Relaxed structures: Al5AsSb4

Hydrostatic pressure was applied to Al5AsSb4. The atoms and the lattice relaxed at each pressure.

Al5AsSb4 (R3m), relaxed in AM05 (VASP):
{"group": "R3m", "cell": {"a": 4.304, "c": 52.666}, "sites": [["Al", "3a", 0, 0, 0.0016], ["Al", "3a", 0, 0, 0.1984], ["Al", "3a", 0, 0, 0.4032], ["Al", "3a", 0, 0, 0.6], ["Al", "3a", 0, 0, 0.7968], ["As", "3a", 0, 0, 0.7498], ["Sb", "3a", 0, 0, 0.1477], ["Sb", "3a", 0, 0, 0.3524], ["Sb", "3a", 0, 0, 0.5493], ["Sb", "3a", 0, 0, 0.9509]]}

Al5AsSb4 (R3m), relaxed in GAM (VASP):
{"group": "R3m", "cell": {"a": 4.371, "c": 53.468}, "sites": [["Al", "3a", 0, 0, 0.203], ["Al", "3a", 0, 0, 0.4001], ["Al", "3a", 0, 0, 0.5971], ["Al", "3a", 0, 0, 0.8014], ["Al", "3a", 0, 0, 0.9986], ["As", "3a", 0, 0, 0.2499], ["Sb", "3a", 0, 0, 0.0493], ["Sb", "3a", 0, 0, 0.4507], ["Sb", "3a", 0, 0, 0.6479], ["Sb", "3a", 0, 0, 0.8521]]}

Al5AsSb4 (R3m), relaxed in r2SCAN+D3(BJ) (our DFT code):
{"group": "R3m", "cell": {"a": 4.28, "c": 52.409}, "sites": [["Al", "3a", 0, 0, 0.2032], ["Al", "3a", 0, 0, 0.4], ["Al", "3a", 0, 0, 0.5969], ["Al", "3a", 0, 0, 0.8016], ["Al", "3a", 0, 0, 0.9985], ["As", "3a", 0, 0, 0.2502], ["Sb", "3a", 0, 0, 0.0491], ["Sb", "3a", 0, 0, 0.4507], ["Sb", "3a", 0, 0, 0.6476], ["Sb", "3a", 0, 0, 0.8522]]}

Al5AsSb4 (R3m), relaxed in HSEsol (our DFT code):
{"group": "R3m", "cell": {"a": 4.267, "c": 52.288}, "sites": [["Al", "3a", 0, 0, 0.2032], ["Al", "3a", 0, 0, 0.4], ["Al", "3a", 0, 0, 0.5969], ["Al", "3a", 0, 0, 0.8016], ["Al", "3a", 0, 0, 0.9985], ["As", "3a", 0, 0, 0.2502], ["Sb", "3a", 0, 0, 0.0491], ["Sb", "3a", 0, 0, 0.4507], ["Sb", "3a", 0, 0, 0.6476], ["Sb", "3a", 0, 0, 0.8522]]}

Al5AsSb4 (R3m), at 1.5 GPa, relaxed in HSE06 (our DFT code):
{"group": "R3m", "cell": {"a": 4.26, "c": 52.233}, "sites": [["Al", "3a", 0, 0, 0.0015], ["Al", "3a", 0, 0, 0.1984], ["Al", "3a", 0, 0, 0.4031], ["Al", "3a", 0, 0, 0.6], ["Al", "3a", 0, 0, 0.7968], ["As", "3a", 0, 0, 0.7498], ["Sb", "3a", 0, 0, 0.1478], ["Sb", "3a", 0, 0, 0.3524], ["Sb", "3a", 0, 0, 0.5493], ["Sb", "3a", 0, 0, 0.9509]]}

Al5AsSb4 (R3m), at 1.5 GPa, relaxed in AM05 (VASP):
{"group": "R3m", "cell": {"a": 4.267, "c": 52.224}, "sites": [["Al", "3a", 0, 0, 0.2033], ["Al", "3a", 0, 0, 0.4], ["Al", "3a", 0, 0, 0.5967], ["Al", "3a", 0, 0, 0.8016], ["Al", "3a", 0, 0, 0.9984], ["As", "3a", 0, 0, 0.2503], ["Sb", "3a", 0, 0, 0.0491], ["Sb", "3a", 0, 0, 0.4507], ["Sb", "3a", 0, 0, 0.6475], ["Sb", "3a", 0, 0, 0.8523]]}

Al5AsSb4 (R3m), at 1.5 GPa, relaxed in r2SCAN+D3(BJ) (our DFT code):
{"group": "R3m", "cell": {"a": 4.246, "c": 52.01}, "sites": [["Al", "3a", 0, 0, 0.0016], ["Al", "3a", 0, 0, 0.1984], ["Al", "3a", 0, 0, 0.4032], ["Al", "3a", 0, 0, 0.6], ["Al", "3a", 0, 0, 0.7967], ["As", "3a", 0, 0, 0.7497], ["Sb", "3a", 0, 0, 0.1478], ["Sb", "3a", 0, 0, 0.3525], ["Sb", "3a", 0, 0, 0.5493], ["Sb", "3a", 0, 0, 0.9509]]}

Al5AsSb4 (R3m), at 1.5 GPa, relaxed in HSEsol (our DFT code):
{"group": "R3m", "cell": {"a": 4.233, "c": 51.898}, "sites": [["Al", "3a", 0, 0, 0.2033], ["Al", "3a", 0, 0, 0.4], ["Al", "3a", 0, 0, 0.5968], ["Al", "3a", 0, 0, 0.8016], ["Al", "3a", 0, 0, 0.9985], ["As", "3a", 0, 0, 0.2503], ["Sb", "3a", 0, 0, 0.0491], ["Sb", "3a", 0, 0, 0.4507], ["Sb", "3a", 0, 0, 0.6475], ["Sb", "3a", 0, 0, 0.8522]]}

Al5AsSb4 (R3m), at 3 GPa, relaxed in HSE06 (our DFT code):
{"group": "R3m", "cell": {"a": 4.228, "c": 51.863}, "sites": [["Al", "3a", 0, 0, 0.0015], ["Al", "3a", 0, 0, 0.1984], ["Al", "3a", 0, 0, 0.4032], ["Al", "3a", 0, 0, 0.6], ["Al", "3a", 0, 0, 0.7967], ["As", "3a", 0, 0, 0.7497], ["Sb", "3a", 0, 0, 0.1478], ["Sb", "3a", 0, 0, 0.3525], ["Sb", "3a", 0, 0, 0.5494], ["Sb", "3a", 0, 0, 0.9509]]}

Al5AsSb4 (R3m), at 3 GPa, relaxed in PBEsol (our DFT code):
{"group": "R3m", "cell": {"a": 4.221, "c": 51.67}, "sites": [["Al", "3a", 0, 0, 0.2034], ["Al", "3a", 0, 0, 0.4], ["Al", "3a", 0, 0, 0.5967], ["Al", "3a", 0, 0, 0.8016], ["Al", "3a", 0, 0, 0.9984], ["As", "3a", 0, 0, 0.2505], ["Sb", "3a", 0, 0, 0.0491], ["Sb", "3a", 0, 0, 0.4507], ["Sb", "3a", 0, 0, 0.6474], ["Sb", "3a", 0, 0, 0.8523]]}

Al5AsSb4 (R3m), at 3 GPa, relaxed in r2SCAN (our DFT code):
{"group": "R3m", "cell": {"a": 4.234, "c": 51.868}, "sites": [["Al", "3a", 0, 0, 0.0016], ["Al", "3a", 0, 0, 0.1984], ["Al", "3a", 0, 0, 0.4032], ["Al", "3a", 0, 0, 0.6], ["Al", "3a", 0, 0, 0.7967], ["As", "3a", 0, 0, 0.7497], ["Sb", "3a", 0, 0, 0.1477], ["Sb", "3a", 0, 0, 0.3525], ["Sb", "3a", 0, 0, 0.5493], ["Sb", "3a", 0, 0, 0.9509]]}

Al5AsSb4 (R3m), at 3 GPa, relaxed in AM05 (VASP):
{"group": "R3m", "cell": {"a": 4.233, "c": 51.83}, "sites": [["Al", "3a", 0, 0, 0.2034], ["Al", "3a", 0, 0, 0.4], ["Al", "3a", 0, 0, 0.5967], ["Al", "3a", 0, 0, 0.8017], ["Al", "3a", 0, 0, 0.9984], ["As", "3a", 0, 0, 0.2504], ["Sb", "3a", 0, 0, 0.0491], ["Sb", "3a", 0, 0, 0.4507], ["Sb", "3a", 0, 0, 0.6474], ["Sb", "3a", 0, 0, 0.8523]]}

Al5AsSb4 (R3m), at 3 GPa, relaxed in r2SCAN+D3(BJ) (our DFT code):
{"group": "R3m", "cell": {"a": 4.215, "c": 51.649}, "sites": [["Al", "3a", 0, 0, 0.0016], ["Al", "3a", 0, 0, 0.1984], ["Al", "3a", 0, 0, 0.4033], ["Al", "3a", 0, 0, 0.6], ["Al", "3a", 0, 0, 0.7966], ["As", "3a", 0, 0, 0.7496], ["Sb", "3a", 0, 0, 0.1477], ["Sb", "3a", 0, 0, 0.3526], ["Sb", "3a", 0, 0, 0.5493], ["Sb", "3a", 0, 0, 0.9509]]}

Al5AsSb4 (R3m), at 3 GPa, relaxed in HSEsol (our DFT code):
{"group": "R3m", "cell": {"a": 4.203, "c": 51.545}, "sites": [["Al", "3a", 0, 0, 0.2033], ["Al", "3a", 0, 0, 0.4], ["Al", "3a", 0, 0, 0.5968], ["Al", "3a", 0, 0, 0.8016], ["Al", "3a", 0, 0, 0.9985], ["As", "3a", 0, 0, 0.2504], ["Sb", "3a", 0, 0, 0.0491], ["Sb", "3a", 0, 0, 0.4506], ["Sb", "3a", 0, 0, 0.6475], ["Sb", "3a", 0, 0, 0.8522]]}

Al5AsSb4 (R3m), at 6 GPa, relaxed in HSE06 (our DFT code):
{"group": "R3m", "cell": {"a": 4.173, "c": 51.216}, "sites": [["Al", "3a", 0, 0, 0.0016], ["Al", "3a", 0, 0, 0.1983], ["Al", "3a", 0, 0, 0.4033], ["Al", "3a", 0, 0, 0.5999], ["Al", "3a", 0, 0, 0.7966], ["As", "3a", 0, 0, 0.7495], ["Sb", "3a", 0, 0, 0.1478], ["Sb", "3a", 0, 0, 0.3526], ["Sb", "3a", 0, 0, 0.5494], ["Sb", "3a", 0, 0, 0.951]]}

Al5AsSb4 (R3m), at 6 GPa, relaxed in PBEsol (our DFT code):
{"group": "R3m", "cell": {"a": 4.164, "c": 50.999}, "sites": [["Al", "3a", 0, 0, 0.2035], ["Al", "3a", 0, 0, 0.4], ["Al", "3a", 0, 0, 0.5965], ["Al", "3a", 0, 0, 0.8017], ["Al", "3a", 0, 0, 0.9984], ["As", "3a", 0, 0, 0.2507], ["Sb", "3a", 0, 0, 0.049], ["Sb", "3a", 0, 0, 0.4506], ["Sb", "3a", 0, 0, 0.6473], ["Sb", "3a", 0, 0, 0.8523]]}

Al5AsSb4 (R3m), at 6 GPa, relaxed in r2SCAN (our DFT code):
{"group": "R3m", "cell": {"a": 4.178, "c": 51.216}, "sites": [["Al", "3a", 0, 0, 0.2034], ["Al", "3a", 0, 0, 0.4], ["Al", "3a", 0, 0, 0.5967], ["Al", "3a", 0, 0, 0.8017], ["Al", "3a", 0, 0, 0.9984], ["As", "3a", 0, 0, 0.2505], ["Sb", "3a", 0, 0, 0.049], ["Sb", "3a", 0, 0, 0.4506], ["Sb", "3a", 0, 0, 0.6474], ["Sb", "3a", 0, 0, 0.8523]]}

Al5AsSb4 (R3m), at 6 GPa, relaxed in AM05 (VASP):
{"group": "R3m", "cell": {"a": 4.175, "c": 51.145}, "sites": [["Al", "3a", 0, 0, 0.2035], ["Al", "3a", 0, 0, 0.4], ["Al", "3a", 0, 0, 0.5965], ["Al", "3a", 0, 0, 0.8017], ["Al", "3a", 0, 0, 0.9984], ["As", "3a", 0, 0, 0.2506], ["Sb", "3a", 0, 0, 0.049], ["Sb", "3a", 0, 0, 0.4506], ["Sb", "3a", 0, 0, 0.6473], ["Sb", "3a", 0, 0, 0.8523]]}

Al5AsSb4 (R3m), at 6 GPa, relaxed in GAM (VASP):
{"group": "R3m", "cell": {"a": 4.223, "c": 51.737}, "sites": [["Al", "3a", 0, 0, 0.2033], ["Al", "3a", 0, 0, 0.4001], ["Al", "3a", 0, 0, 0.5968], ["Al", "3a", 0, 0, 0.8015], ["Al", "3a", 0, 0, 0.9985], ["As", "3a", 0, 0, 0.2503], ["Sb", "3a", 0, 0, 0.0491], ["Sb", "3a", 0, 0, 0.4507], ["Sb", "3a", 0, 0, 0.6476], ["Sb", "3a", 0, 0, 0.8521]]}

Al5AsSb4 (R3m), at 6 GPa, relaxed in r2SCAN+D3(BJ) (our DFT code):
{"group": "R3m", "cell": {"a": 4.161, "c": 51.015}, "sites": [["Al", "3a", 0, 0, 0.0016], ["Al", "3a", 0, 0, 0.1983], ["Al", "3a", 0, 0, 0.4034], ["Al", "3a", 0, 0, 0.6], ["Al", "3a", 0, 0, 0.7965], ["As", "3a", 0, 0, 0.7494], ["Sb", "3a", 0, 0, 0.1477], ["Sb", "3a", 0, 0, 0.3527], ["Sb", "3a", 0, 0, 0.5494], ["Sb", "3a", 0, 0, 0.951]]}

Al5AsSb4 (R3m), at 6 GPa, relaxed in HSEsol (our DFT code):
{"group": "R3m", "cell": {"a": 4.15, "c": 50.924}, "sites": [["Al", "3a", 0, 0, 0.2034], ["Al", "3a", 0, 0, 0.4], ["Al", "3a", 0, 0, 0.5967], ["Al", "3a", 0, 0, 0.8017], ["Al", "3a", 0, 0, 0.9984], ["As", "3a", 0, 0, 0.2505], ["Sb", "3a", 0, 0, 0.049], ["Sb", "3a", 0, 0, 0.4506], ["Sb", "3a", 0, 0, 0.6473], ["Sb", "3a", 0, 0, 0.8522]]}
